Relaxed structures: HfO2

Films of HfO2 with (010) faces were cut to different thicknesses. Each has the bulk's composition, and bare surfaces. The in-plane lattice was held at the bulk's, and all atoms relaxed.

HfO2 (Pnma), relaxed in r2SCAN+rVV10:
{"group": "Pnma", "cell": {"a": 5.532, "b": 3.302, "c": 6.45}, "sites": [["Hf", "4c", 0.2471, 0.25, 0.8896], ["O", "4c", 0.0236, 0.75, 0.6606], ["O", "4c", 0.1402, 0.75, 0.0748]]}

The (010) surface of HfO2 (Pnma), 4.9 Å film, relaxed in HSE06:
18
Lattice="6.4677 0 0 0 5.5326 0 0 0 16.2938" pbc="T T F"
O 1.071 0.35 5.675
O 2.163 3.117 5.675
Hf 2.452 1.441 6.559
Hf 0.781 4.207 6.559
O 4.221 0.438 6.757
O 5.481 3.204 6.757
Hf 5.459 1.616 8.147
O 1.082 2.082 8.147
O 3.483 2.45 8.147
Hf 4.243 4.382 8.147
O 2.152 4.848 8.147
O 6.218 5.217 8.147
O 4.221 0.438 9.537
O 5.481 3.204 9.537
Hf 2.452 1.441 9.734
Hf 0.781 4.207 9.734
O 1.071 0.35 10.619
O 2.163 3.117 10.619

The (010) surface of HfO2 (Pnma), 4.9 Å film, relaxed in PBEsol:
18
Lattice="6.4529 0 0 0 5.527 0 0 0 16.2938" pbc="T T F"
O 1.059 0.346 5.676
O 2.167 3.109 5.676
Hf 2.44 1.433 6.57
Hf 0.787 4.197 6.57
O 4.214 0.441 6.755
O 5.466 3.204 6.755
Hf 5.442 1.616 8.147
O 1.076 2.088 8.147
O 3.47 2.453 8.147
Hf 4.237 4.379 8.147
O 2.151 4.852 8.147
O 6.209 5.216 8.147
O 4.214 0.441 9.538
O 5.466 3.204 9.538
Hf 2.44 1.433 9.723
Hf 0.787 4.197 9.723
O 1.059 0.346 10.618
O 2.167 3.109 10.618

The (010) surface of HfO2 (Pnma), 4.9 Å film, relaxed in r2SCAN:
18
Lattice="6.4684 0 0 0 5.5407 0 0 0 16.2938" pbc="T T F"
O 1.064 0.354 5.676
O 2.171 3.124 5.676
Hf 2.449 1.445 6.561
Hf 0.785 4.215 6.561
O 4.217 0.437 6.754
O 5.485 3.207 6.754
Hf 5.46 1.617 8.147
O 1.081 2.08 8.147
O 3.484 2.455 8.147
Hf 4.242 4.387 8.147
O 2.153 4.85 8.147
O 6.219 5.226 8.147
O 4.217 0.437 9.54
O 5.485 3.207 9.54
Hf 2.449 1.445 9.733
Hf 0.785 4.215 9.733
O 1.064 0.354 10.617
O 2.171 3.124 10.617

The (010) surface of HfO2 (Pnma), 4.9 Å film, relaxed in r2SCAN+rVV10:
18
Lattice="6.4496 0 0 0 5.532 0 0 0 16.2938" pbc="T T F"
O 1.048 0.358 5.684
O 2.177 3.124 5.684
Hf 2.444 1.439 6.563
Hf 0.78 4.205 6.563
O 4.21 0.433 6.752
O 5.464 3.199 6.752
Hf 5.447 1.61 8.147
O 1.076 2.089 8.147
O 3.472 2.446 8.147
Hf 4.228 4.376 8.147
O 2.149 4.855 8.147
O 6.202 5.212 8.147
O 4.21 0.433 9.542
O 5.464 3.199 9.542
Hf 2.444 1.439 9.73
Hf 0.78 4.205 9.73
O 1.048 0.358 10.609
O 2.177 3.124 10.609

The (010) surface of HfO2 (Pnma), 6.6 Å film, relaxed in HSE06:
24
Lattice="6.4677 0 0 0 5.5326 0 0 0 17.9406" pbc="T T F"
O 0.808 0.38 5.39
O 4.042 0.38 5.39
O 2.425 3.146 5.39
O 5.659 3.146 5.39
Hf 2.425 1.298 6.353
Hf 5.659 1.298 6.353
Hf 0.808 4.064 6.353
Hf 4.042 4.064 6.353
O 0.809 2.217 7.316
O 4.042 2.217 7.316
O 2.425 4.983 7.316
O 5.659 4.983 7.316
O 0.808 0.55 10.625
O 4.042 0.549 10.625
O 2.425 3.316 10.625
O 5.659 3.316 10.625
Hf 2.425 1.468 11.588
Hf 5.659 1.468 11.588
Hf 0.808 4.235 11.588
Hf 4.042 4.234 11.588
O 0.809 2.387 12.551
O 4.042 2.387 12.551
O 2.425 5.153 12.551
O 5.659 5.153 12.551

The (010) surface of HfO2 (Pnma), 6.6 Å film, relaxed in PBEsol:
24
Lattice="6.4529 0 0 0 5.527 0 0 0 17.9406" pbc="T T F"
O 0.806 0.332 5.464
O 4.033 0.331 5.464
O 2.42 3.095 5.464
O 5.646 3.095 5.464
Hf 2.42 1.249 6.433
Hf 5.646 1.249 6.434
Hf 0.807 4.012 6.433
Hf 4.033 4.012 6.434
O 0.807 2.167 7.403
O 4.033 2.167 7.403
O 2.42 4.931 7.403
O 5.646 4.931 7.403
O 0.806 0.596 10.537
O 4.033 0.596 10.538
O 2.42 3.36 10.537
O 5.646 3.36 10.538
Hf 2.42 1.515 11.507
Hf 5.646 1.515 11.508
Hf 0.807 4.278 11.507
Hf 4.033 4.278 11.508
O 0.807 2.432 12.477
O 4.033 2.432 12.477
O 2.42 5.196 12.477
O 5.646 5.195 12.477

The (010) surface of HfO2 (Pnma), 6.6 Å film, relaxed in r2SCAN:
24
Lattice="6.4684 0 0 0 5.5407 0 0 0 17.9406" pbc="T T F"
O 0.808 0.399 5.587
O 4.044 0.399 5.588
O 2.426 3.17 5.587
O 5.659 3.169 5.588
Hf 2.426 1.319 6.553
Hf 5.66 1.319 6.557
Hf 0.809 4.089 6.553
Hf 4.043 4.089 6.557
O 0.809 2.24 7.522
O 4.042 2.239 7.524
O 2.425 5.01 7.522
O 5.661 5.009 7.524
O 0.808 0.531 10.417
O 4.044 0.53 10.418
O 2.426 3.302 10.417
O 5.659 3.301 10.418
Hf 2.426 1.452 11.384
Hf 5.66 1.452 11.387
Hf 0.809 4.222 11.384
Hf 4.043 4.222 11.387
O 0.809 2.372 12.352
O 4.042 2.371 12.353
O 2.425 5.142 12.352
O 5.661 5.141 12.353

The (010) surface of HfO2 (Pnma), 6.6 Å film, relaxed in r2SCAN+rVV10 (doubtful):
24
Lattice="6.4496 0 0 0 5.532 0 0 0 17.9406" pbc="T T F"
O 0.806 0.461 5.706
O 4.031 0.461 5.706
O 2.419 3.227 5.706
O 5.643 3.227 5.706
Hf 2.419 1.38 6.674
Hf 5.643 1.38 6.674
Hf 0.806 4.146 6.674
Hf 4.031 4.146 6.674
O 0.806 2.299 7.643
O 4.031 2.299 7.643
O 2.419 5.065 7.643
O 5.643 5.065 7.643
O 0.806 0.467 10.298
O 4.031 0.467 10.298
O 2.419 3.233 10.298
O 5.643 3.233 10.298
Hf 2.419 1.386 11.266
Hf 5.643 1.386 11.266
Hf 0.806 4.152 11.266
Hf 4.031 4.152 11.266
O 0.806 2.305 12.235
O 4.031 2.305 12.235
O 2.419 5.071 12.235
O 5.643 5.071 12.235

The (010) surface of HfO2 (Pnma), 8.2 Å film, relaxed in HSE06:
30
Lattice="6.4677 0 0 0 5.5326 0 0 0 19.5875" pbc="T T F"
O 0.969 0.339 5.731
O 2.264 3.105 5.731
Hf 2.49 1.317 6.538
Hf 0.744 4.083 6.538
O 4.28 0.295 6.727
O 5.421 3.061 6.727
O 1.112 2.417 7.984
O 2.122 5.183 7.984
Hf 5.636 1.494 8.086
Hf 4.065 4.26 8.086
O 3.621 2.181 8.156
O 6.08 4.948 8.156
O 4.214 0.27 9.794
O 0.52 0.913 9.794
Hf 2.481 1.637 9.794
O 5.487 3.036 9.794
O 2.714 3.679 9.794
Hf 0.753 4.404 9.794
O 3.621 2.181 11.431
O 6.08 4.948 11.431
Hf 5.636 1.494 11.501
Hf 4.065 4.26 11.501
O 1.112 2.417 11.603
O 2.122 5.183 11.603
O 4.28 0.295 12.861
O 5.421 3.061 12.861
Hf 2.49 1.317 13.049
Hf 0.744 4.083 13.049
O 0.969 0.339 13.857
O 2.264 3.105 13.857

The (010) surface of HfO2 (Pnma), 8.2 Å film, relaxed in PBEsol:
30
Lattice="6.4529 0 0 0 5.527 0 0 0 19.5875" pbc="T T F"
O 0.933 0.367 5.803
O 2.293 3.13 5.803
Hf 2.494 1.318 6.579
Hf 0.732 4.081 6.579
O 4.259 0.275 6.726
O 5.42 3.039 6.726
Hf 5.626 1.477 8.105
O 1.112 2.466 8.057
Hf 4.053 4.241 8.105
O 2.115 5.229 8.057
O 3.622 2.162 8.171
O 6.058 4.925 8.171
O 4.219 0.259 9.794
O 0.486 0.901 9.794
Hf 2.455 1.597 9.794
O 5.461 3.023 9.794
O 2.74 3.664 9.794
Hf 0.771 4.361 9.794
O 3.622 2.162 11.416
O 6.058 4.925 11.416
Hf 5.626 1.477 11.482
O 1.112 2.466 11.53
Hf 4.053 4.241 11.482
O 2.115 5.229 11.53
O 4.259 0.275 12.861
O 5.42 3.039 12.861
Hf 2.494 1.318 13.009
Hf 0.732 4.081 13.009
O 0.933 0.367 13.784
O 2.293 3.13 13.784

The (010) surface of HfO2 (Pnma), 8.2 Å film, relaxed in r2SCAN:
30
Lattice="6.4684 0 0 0 5.5407 0 0 0 19.5875" pbc="T T F"
O 0.949 0.358 5.763
O 2.285 3.128 5.763
Hf 2.496 1.323 6.549
Hf 0.738 4.093 6.549
O 4.272 0.284 6.714
O 5.43 3.054 6.714
O 1.112 2.444 8.012
O 2.122 5.214 8.012
Hf 5.643 1.49 8.088
Hf 4.06 4.26 8.088
O 3.629 2.175 8.158
O 6.074 4.946 8.158
O 4.216 0.26 9.794
O 0.51 0.904 9.794
Hf 2.475 1.622 9.794
O 5.486 3.03 9.794
O 2.724 3.674 9.794
Hf 0.759 4.392 9.794
O 3.629 2.175 11.429
O 6.074 4.946 11.429
Hf 5.643 1.49 11.5
Hf 4.06 4.26 11.5
O 1.112 2.444 11.576
O 2.122 5.214 11.576
O 4.272 0.284 12.874
O 5.43 3.054 12.874
Hf 2.496 1.323 13.038
Hf 0.738 4.093 13.038
O 0.949 0.358 13.824
O 2.285 3.128 13.824

The (010) surface of HfO2 (Pnma), 8.2 Å film, relaxed in r2SCAN+rVV10:
30
Lattice="6.4496 0 0 0 5.532 0 0 0 19.5875" pbc="T T F"
O 0.91 0.393 5.838
O 2.315 3.159 5.838
Hf 2.509 1.323 6.575
Hf 0.716 4.089 6.575
O 4.256 0.262 6.707
O 5.419 3.028 6.707
Hf 5.635 1.472 8.098
O 1.102 2.49 8.07
Hf 4.039 4.238 8.098
O 2.123 5.256 8.07
O 3.626 2.152 8.169
O 6.049 4.918 8.169
O 4.22 0.247 9.794
O 0.487 0.888 9.794
Hf 2.457 1.582 9.794
O 5.454 3.013 9.794
O 2.738 3.654 9.794
Hf 0.767 4.348 9.794
O 3.626 2.152 11.419
O 6.049 4.918 11.419
Hf 5.635 1.472 11.489
O 1.102 2.49 11.517
Hf 4.039 4.238 11.489
O 2.123 5.256 11.517
O 4.256 0.262 12.881
O 5.419 3.028 12.881
Hf 2.509 1.323 13.013
Hf 0.716 4.089 13.013
O 0.91 0.393 13.749
O 2.315 3.159 13.749

The (010) surface of HfO2 (Pnma), 9.9 Å film, relaxed in HSE06:
36
Lattice="6.4677 0 0 0 5.5326 0 0 0 21.2344" pbc="T T F"
O 0.988 0.134 5.617
O 2.246 2.9 5.617
Hf 2.453 1.146 6.474
Hf 0.781 3.912 6.474
O 4.294 0.174 6.663
O 5.408 2.94 6.663
O 1.095 2.131 7.862
O 2.138 4.897 7.862
Hf 5.605 1.35 7.981
Hf 4.097 4.116 7.981
O 3.578 2.061 8.109
O 6.124 4.828 8.109
O 4.187 0.086 9.607
O 5.514 2.853 9.607
Hf 2.585 1.436 9.804
Hf 0.649 4.202 9.804
O 0.605 0.756 9.865
O 2.629 3.522 9.865
Hf 5.819 1.331 11.431
O 3.838 2.01 11.369
Hf 3.883 4.097 11.431
O 5.863 4.777 11.369
O 0.953 2.68 11.628
O 2.28 5.446 11.628
O 0.344 0.705 13.126
O 2.89 3.471 13.126
Hf 2.371 1.417 13.253
Hf 0.863 4.183 13.253
O 4.329 0.636 13.372
O 5.372 3.402 13.372
O 1.06 2.592 14.571
O 2.174 5.359 14.571
Hf 5.686 1.621 14.76
Hf 4.015 4.387 14.76
O 4.222 2.633 15.617
O 5.48 5.399 15.617

The (010) surface of HfO2 (Pnma), 9.9 Å film, relaxed in PBEsol:
36
Lattice="6.4529 0 0 0 5.527 0 0 0 21.2344" pbc="T T F"
O 0.932 0.235 5.764
O 2.295 2.998 5.764
Hf 2.468 1.201 6.567
Hf 0.758 3.965 6.567
O 4.26 0.174 6.705
O 5.419 2.938 6.705
O 1.112 2.277 8.012
O 2.114 5.04 8.012
Hf 5.609 1.361 8.054
Hf 4.07 4.124 8.054
O 3.6 2.057 8.157
O 6.079 4.82 8.157
O 4.218 0.121 9.68
O 5.461 2.884 9.68
O 0.53 0.773 9.839
Hf 2.522 1.437 9.818
O 2.697 3.537 9.839
Hf 0.704 4.2 9.818
Hf 5.749 1.327 11.416
O 3.756 1.99 11.395
Hf 3.931 4.09 11.416
O 5.923 4.753 11.395
O 0.992 2.643 11.554
O 2.235 5.406 11.554
O 0.373 0.707 13.077
O 2.853 3.47 13.077
O 4.338 0.487 13.222
Hf 2.382 1.402 13.18
O 5.341 3.25 13.222
Hf 0.844 4.166 13.18
O 1.034 2.589 14.529
O 2.193 5.353 14.529
Hf 5.695 1.562 14.667
Hf 3.985 4.326 14.667
O 4.158 2.529 15.47
O 5.521 5.292 15.47

The (010) surface of HfO2 (Pnma), 9.9 Å film, relaxed in r2SCAN:
36
Lattice="6.4684 0 0 0 5.5407 0 0 0 21.2344" pbc="T T F"
O 0.963 0.185 5.678
O 2.272 2.955 5.678
Hf 2.463 1.179 6.509
Hf 0.771 3.949 6.509
O 4.281 0.175 6.672
O 5.421 2.945 6.672
O 1.104 2.201 7.925
O 2.13 4.971 7.925
Hf 5.616 1.362 8.009
Hf 4.087 4.132 8.009
O 3.592 2.067 8.124
O 6.111 4.837 8.124
O 4.203 0.104 9.636
O 5.499 2.875 9.636
Hf 2.561 1.441 9.807
Hf 0.673 4.211 9.807
O 0.573 0.764 9.854
O 2.661 3.534 9.854
Hf 5.796 1.33 11.427
O 3.807 2.006 11.381
Hf 3.907 4.1 11.427
O 5.895 4.777 11.381
O 0.969 2.666 11.598
O 2.265 5.436 11.598
O 0.358 0.704 13.11
O 2.876 3.474 13.11
Hf 2.381 1.409 13.226
Hf 0.853 4.179 13.226
O 4.338 0.57 13.31
O 5.364 3.34 13.31
O 1.047 2.596 14.562
O 2.187 5.366 14.562
Hf 5.697 1.592 14.726
Hf 4.006 4.362 14.726
O 4.197 2.585 15.556
O 5.506 5.356 15.556

The (010) surface of HfO2 (Pnma), 9.9 Å film, relaxed in r2SCAN+rVV10:
36
Lattice="6.4496 0 0 0 5.532 0 0 0 21.2344" pbc="T T F"
O 0.898 0.291 5.818
O 2.327 3.057 5.818
Hf 2.485 1.229 6.572
Hf 0.74 3.995 6.572
O 4.256 0.178 6.686
O 5.419 2.944 6.686
Hf 5.624 1.371 8.046
O 1.104 2.33 8.032
Hf 4.05 4.137 8.046
O 2.121 5.096 8.032
O 3.609 2.059 8.159
O 6.066 4.825 8.159
O 4.219 0.12 9.688
O 5.455 2.886 9.688
O 0.526 0.774 9.833
Hf 2.522 1.433 9.823
O 2.699 3.54 9.833
Hf 0.703 4.199 9.823
Hf 5.746 1.333 11.412
O 3.75 1.992 11.401
Hf 3.928 4.099 11.412
O 5.924 4.758 11.401
O 0.995 2.646 11.546
O 2.23 5.412 11.546
O 0.384 0.707 13.075
O 2.841 3.473 13.075
O 4.328 0.436 13.203
Hf 2.399 1.395 13.189
O 5.346 3.202 13.203
Hf 0.826 4.161 13.189
O 1.031 2.588 14.548
O 2.194 5.354 14.548
Hf 5.71 1.537 14.662
Hf 3.965 4.303 14.662
O 4.123 2.475 15.417
O 5.551 5.241 15.417
